Relaxed structures: CuInO2

In CuInO2, one In atom in 7 was replaced by Mo or Sb. All runs used one cell of 28 atoms, in which the atoms and the lattice relaxed.

Mo substituting for In in CuInO2 (R-3m), 1 in 7, spin-polarized, relaxed in r2SCAN (VASP):
{"group": "R-3", "cell": {"a": 8.76, "c": 17.292}, "sites": [["Cu", "3b", 0, 0, 0.5], ["Cu", "18f", 0.0462, 0.8141, 0.1657], ["In", "18f", 0.0477, 0.8094, 0.6667], ["Mo", "3a", 0, 0, 0], ["O", "6c", 0, 0, 0.3943], ["O", "18f", 0.0466, 0.8136, 0.0595], ["O", "18f", 0.0481, 0.8102, 0.2718]]}

Mo substituting for In in CuInO2 (R-3m), 1 in 7, spin-polarized, relaxed in PBEsol (VASP):
{"group": "R-3", "cell": {"a": 8.76, "c": 17.199}, "sites": [["Cu", "3b", 0, 0, 0.5], ["Cu", "18f", 0.0444, 0.8175, 0.1652], ["In", "18f", 0.0475, 0.8093, 0.6666], ["Mo", "3a", 0, 0, 0], ["O", "6c", 0, 0, 0.3946], ["O", "18f", 0.0457, 0.8169, 0.059], ["O", "18f", 0.048, 0.8104, 0.2714]]}

Sb substituting for In in CuInO2 (R-3m), 1 in 7, relaxed in r2SCAN (VASP) (doubtful: two programs disagree under PBEsol):
{"group": "R-3", "cell": {"a": 8.852, "c": 17.39}, "sites": [["Cu", "3b", 0, 0, 0.5], ["Cu", "18f", 0.052, 0.8025, 0.1668], ["In", "18f", 0.0447, 0.8101, 0.6675], ["O", "6c", 0, 0, 0.3939], ["O", "18f", 0.0466, 0.8079, 0.2722], ["O", "18f", 0.0506, 0.8034, 0.0613], ["Sb", "3a", 0, 0, 0]]}

Sb substituting for In in CuInO2 (R-3m), 1 in 7, relaxed in PBEsol (VASP) (doubtful: two programs disagree under PBEsol):
{"group": "R-3", "cell": {"a": 8.842, "c": 17.329}, "sites": [["Cu", "3a", 0, 0, 0], ["Cu", "18f", 0.0517, 0.249, 0.6669], ["In", "18f", 0.0448, 0.2347, 0.1674], ["O", "6c", 0, 0, 0.1058], ["O", "18f", 0.0465, 0.2387, 0.7721], ["O", "18f", 0.0502, 0.2456, 0.5617], ["Sb", "3b", 0, 0, 0.5]]}

Sb substituting for In in CuInO2 (R-3m), 1 in 7, relaxed in SG4 (VASP):
{"group": "R-3", "cell": {"a": 8.834, "c": 17.362}, "sites": [["Cu", "3a", 0, 0, 0], ["Cu", "18f", 0.0523, 0.25, 0.6669], ["In", "18f", 0.0448, 0.2347, 0.1675], ["O", "6c", 0, 0, 0.1059], ["O", "18f", 0.0465, 0.239, 0.7721], ["O", "18f", 0.0502, 0.2452, 0.5616], ["Sb", "3b", 0, 0, 0.5]]}
